Crystal record: LiHTe (P21/m)

This crystal was built from NaHSe (P21/m) by replacing Se by Te, then replacing Na by Li.

Method
Our DFT code relaxed the cell in PBEsol, with our DFT code's soft PAW datasets, plane waves to 420 eV, Gaussian smearing of 0.02 eV. That geometry also served for the hybrid HSE06 (VASP). A copy was also relaxed with the hybrid r2SCAN50+SOC (our DFT code).

Computing times, on virtual CPUs of a shared AMD EPYC server
Method | k-points | One run
PBEsol (our DFT code) | 6×5×4 | 17 s on 1 CPU
r2SCAN (GPAW) | 6×5×4 | not given
r2SCAN50+SOC (our DFT code) | 4×4×3 | 3.4 min on 2 CPUs
HSE06 (VASP) | 4×4×3 | not given
RPA@r2SCAN (VASP) | n/a | not given
One run is the wall time to compute the 6-atom cell from scratch, at fixed geometry with those k-points, plus any analysis of its bands, orbitals and charges, which differs between methods. Semilocal runs correct the energies, forces and stresses of r2SCAN50+SOC (our DFT code) and HSE06 (VASP) for a coarse k-mesh, and a single run's time leaves them out. The RPA's time for a cell covers about twenty starts of its program, on the primitive cell and several k-meshes, which count as one run.

A machine-learned potential finds that this structure, once disturbed, distorts and gains at least 11 meV per atom. The r2SCAN50+SOC k-mesh misses a band edge, which was reached by a step of 0.23 eV along the PBEsol bands. r2SCAN50 is a global hybrid on r2SCAN. r2SCAN50 typically makes a semiconductor's gap 2.2 eV too wide. The HSE06 k-mesh is coarse, which can put its gap about 0.1 eV off.

Structure
data_LiHTe
_symmetry_space_group_name_H-M 'P21/m'
_symmetry_Int_Tables_number 11
_cell_length_a 4.117
_cell_length_b 4.415
_cell_length_c 6.292
_cell_angle_alpha 90
_cell_angle_beta 100.39
_cell_angle_gamma 90
loop_
_atom_site_label
_atom_site_fract_x
_atom_site_fract_y
_atom_site_fract_z
H1 0.4856 0.75 0.0594
Li1 0.2907 0.25 0.2787
Te1 0.1943 0.25 0.7304

Properties
Property | Method and value
Band gap (eV) | PBEsol gives 1.24, HSE06 gives 2.03, r2SCAN50+SOC gives 4.92
Formation energy (eV/atom) | PBEsol gives −0.343
Volume per atom (Å³) | PBEsol gives 18.75, r2SCAN50+SOC gives 20.96
Harmonic-mean electron mass (m_e) | PBEsol gives 0.296, HSE06 gives 0.313

In PBEsol the gap is indirect; the valence edge is mainly Te p; the conduction edge is mainly Te p and H s. The hybrid HSE06 in our DFT code has no result, as it relaxes the crystal to another structure. The cohesive energies that follow leave out zero-point motion and spin-orbit coupling. Auxiliary-field quantum Monte Carlo (AFQMC, in our DFT code with VASP) gives a cohesive energy of 2.55 ± 0.05 eV/atom at the PBEsol geometry, while PBEsol gives 2.61, r2SCAN gives 2.47, Hartree-Fock gives 1.50 and the RPA on Hartree-Fock's orbitals gives 2.26.

Stability
At 0 K, PBEsol finds it unstable, with imaginary vibration at the zone centre (down to 319i cm⁻¹). The RPA's numerical error is about 5 meV per atom in a crystal with a clear gap and 15 in one without, or at times three times that, so it doesn't resolve smaller differences. In RPA@r2SCAN (VASP), at the PBEsol geometry and so with some strain energy, this crystal's formation energy from the elements is −0.410 eV/atom.